Relaxed structures: Zr2Pd3Te10

One point defect at a time was put into Zr2Pd3Te10: Te vacancy (site 1 of 5); Te vacancy (site 3 of 5); Te vacancy (site 5 of 5). The perfect cell has 30 atoms. Its lattice was held, and the atoms relaxed.

Zr2Pd3Te10 (P-1), relaxed in rVV10:
{"group": "P-1", "cell": {"a": 4.061, "b": 9.038, "c": 12.304, "alpha": 103.29, "beta": 99.5, "gamma": 90.0}, "sites": [["Pd", "1c", 0, 0.5, 0], ["Pd", "2i", 0.197, 0.1134, 0.3938], ["Te", "2i", 0.0772, 0.0336, 0.1546], ["Te", "2i", 0.1142, 0.5078, 0.2281], ["Te", "2i", 0.269, 0.6605, 0.5377], ["Te", "2i", 0.3089, 0.0988, 0.6177], ["Te", "2i", 0.4906, 0.2955, 0.9812], ["Zr", "2i", 0.3877, 0.7347, 0.7757]]}

A neutral Te vacancy (site 1 of 5) in Zr2Pd3Te10 (P-1), 30-atom cell, relaxed in rVV10:
29
Lattice="0 8.1212 0 3.7756 0 -8.2117 -9.5399 -2.0303 -7.5004" pbc="T T T"
Te -6.773 0.001 -13.151
Te -6.342 4.057 -12.964
Te -2.367 -0.009 -12.023
Te -2.327 4.077 -12.019
Pd -0.293 0.137 -10.312
Pd -0.254 3.935 -10.316
Te -5.534 2.04 -10.028
Te -5.47 6.074 -10.022
Te 2.084 -0.083 -8.956
Te -1.922 2.049 -9.034
Te 2.111 4.13 -8.94
Zr -6.467 -0.014 -8.099
Zr -6.487 4.069 -8.048
Zr 0.572 2.028 -7.724
Zr 0.935 6.086 -7.053
Te -3.905 -0.069 -6.976
Te -3.909 4.124 -6.956
Te -7.877 1.998 -6.581
Te -7.941 6.119 -6.625
Te -0.523 0.043 -5.726
Te -0.542 4.016 -5.735
Pd -5.237 2.024 -5.506
Pd -5.325 6.098 -5.515
Pd 1.781 4.101 -4.175
Pd 1.812 8.081 -4.167
Te -3.062 2.026 -3.858
Te -3.364 6.105 -3.54
Te 0.811 2.029 -2.678
Te 0.807 6.093 -2.563

A neutral Te vacancy (site 3 of 5) in Zr2Pd3Te10 (P-1), 30-atom cell, relaxed in rVV10:
29
Lattice="0 8.1212 0 3.7756 0 -8.2117 -9.5399 -2.0303 -7.5004" pbc="T T T"
Te -6.672 -0.004 -13.199
Te -6.679 4.062 -13.201
Te -2.403 -0.064 -12.058
Te -2.38 4.126 -12.05
Pd -7.574 2.031 -11.63
Pd -7.599 6.089 -11.638
Pd -0.527 0.126 -10.096
Pd -0.503 3.94 -10.087
Te -5.395 6.099 -9.977
Te -5.368 2.033 -9.943
Te 2.098 -0.014 -9.226
Te 2.12 4.07 -9.207
Te -1.867 6.09 -9.016
Te -2.054 2.037 -8.657
Zr -6.37 -0.006 -7.989
Zr -6.367 4.071 -7.997
Zr 0.647 6.088 -7.771
Zr 0.639 2.026 -7.722
Te -8.035 6.09 -6.755
Te -3.87 -0.047 -6.657
Te -7.924 2.036 -6.654
Te -3.871 4.105 -6.654
Te -0.29 -0.016 -5.762
Te -0.273 4.065 -5.755
Pd -5.492 6.091 -5.606
Pd -5.365 2.029 -5.462
Te -3.386 2.031 -3.559
Te 1.02 2.033 -2.589
Te 1.011 6.087 -2.586

A neutral Te vacancy (site 5 of 5) in Zr2Pd3Te10 (P-1), 30-atom cell, relaxed in rVV10:
29
Lattice="0 8.1212 0 3.7756 0 -8.2117 -9.5399 -2.0303 -7.5004" pbc="T T T"
Te -6.615 -0.008 -13.371
Te -6.591 4.098 -13.364
Te -2.569 4.075 -12.195
Te -2.549 -0.04 -12.149
Pd -7.499 -2.017 -11.789
Te -5.367 2.053 -10.103
Te -5.306 6.106 -10.064
Pd -0.87 -0.017 -9.988
Pd -0.795 4.046 -10.023
Te 2.692 4.074 -8.996
Te -2.115 6.047 -8.751
Te -2.139 2.043 -8.738
Zr -6.33 0.001 -8.106
Zr -6.358 4.094 -8.108
Zr 0.668 2.217 -7.892
Zr 0.689 5.862 -7.831
Te -8.153 6.12 -7.103
Te -7.988 2.038 -6.793
Te -3.963 -0.049 -6.485
Te -4.012 4.104 -6.462
Te -0.028 -0.006 -6.13
Te -0.386 4.039 -5.865
Pd -5.723 6.103 -5.713
Pd -5.498 2.009 -5.544
Pd 1.961 4.079 -4.328
Te 1.077 2.034 -2.756
Te 1.062 6.122 -2.757
Te -2.962 1.918 -2.606
Te -2.969 6.155 -2.569
